Zn5HgO6 (C2/m)

Zn5HgO6 was modelled from Cd5HgO6 (C2/m) by replacing Cd by Zn.

Our DFT code relaxed the cell in r2SCAN, with our DFT code's soft PAW datasets, plane waves to 500 eV, Gaussian smearing of 0.1 eV. A copy was also relaxed with the hybrid HSE06 (our DFT code), PBEsol (our DFT code) and the machine-learned potential SevenNet-l3i5.

Computing times, on virtual CPUs of a shared Intel Xeon server
Method | k-points | One run
r2SCAN (our DFT code) | 7×7×6 | 3.6 min on 1 CPU
PBEsol (our DFT code) | 7×7×6 | 1.9 min on 1 CPU
r2SCAN-L (VASP) | 7×7×6 | not given
r2SCAN+D3(BJ)-ATM (our DFT code) | 7×7×6 | 90 s on 1 CPU
N12-SX (VASP) | 4×4×3 | not given
HSE06 (our DFT code) | 7×7×6 | 1.9 min on 6 CPUs
SevenNet-l3i5 | n/a | 1.2 s on 1 CPU
One run is the wall time to compute the 12-atom cell from scratch, at fixed geometry with those k-points, plus any analysis of its bands, orbitals and charges, which differs between methods.

A machine-learned potential finds that this structure, once disturbed, distorts and gains at least 40 meV per atom. Spin-orbit coupling is left out of the properties listed below, though the crystal holds Hg.

The crystal is monoclinic (C2/m). Its primitive cell in extended XYZ format, in Å:
12
Lattice="2.7003 -4.6458 -0.0082 2.7003 4.6458 -0.0082 -1.8503 0 5.0438" pbc="T T T"
O 0.1 0 3.628
O 3.45 0 1.4
O 2.557 -1.679 3.757
O 0.994 1.679 1.271
O 0.994 -1.679 1.271
O 2.557 1.679 3.757
Zn 1.775 0 2.514
Zn 2.7 -1.564 -0.008
Zn 2.7 1.564 -0.008
Zn 1.775 -3.105 2.514
Zn 1.775 3.105 2.514
Hg 0 0 0

Zn has 6 O at 2.01 to 2.29 Å; Hg has 6 O at 2.33 to 2.41 Å.

Property | Method and value
Band gap (eV) | r2SCAN gives 0.20, HSE06 gives 1.12, PBEsol gives 0.00
Formation energy (eV/atom) | r2SCAN gives −1.254, HSE06 gives −1.126, PBEsol gives −1.114, SevenNet-l3i5 gives −1.044
Volume per atom (Å³) | r2SCAN gives 10.53, HSE06 gives 10.56, PBEsol gives 10.49, SevenNet-l3i5 gives 11.07
Highest TO phonon at Γ (cm⁻¹) | r2SCAN gives 523, HSE06 gives 537, PBEsol gives 498, SevenNet-l3i5 gives 462

At 0 K, r2SCAN finds no imaginary vibration at the zone centre, though PBEsol finds it unstable against strain.